Relaxed structures: CoPdNi3

In CoPdNi3, a fraction x of the Co atoms was replaced by Mn. Every composition used one cell of 10 atoms with 2 of these sites, and the atoms and the lattice relaxed.

MnPdNi3 (C2), spin-polarized, relaxed in PBEsol (VASP):
{"group": "C2", "cell": {"a": 4.333, "b": 13.049, "c": 2.631, "beta": 127.37}, "sites": [["Mn", "2a", 0, 0.3907, 0], ["Ni", "2a", 0, 0.201, 0], ["Ni", "2a", 0, 0.6118, 0], ["Ni", "2a", 0, 0.7944, 0], ["Pd", "2a", 0, 0.0021, 0]]}
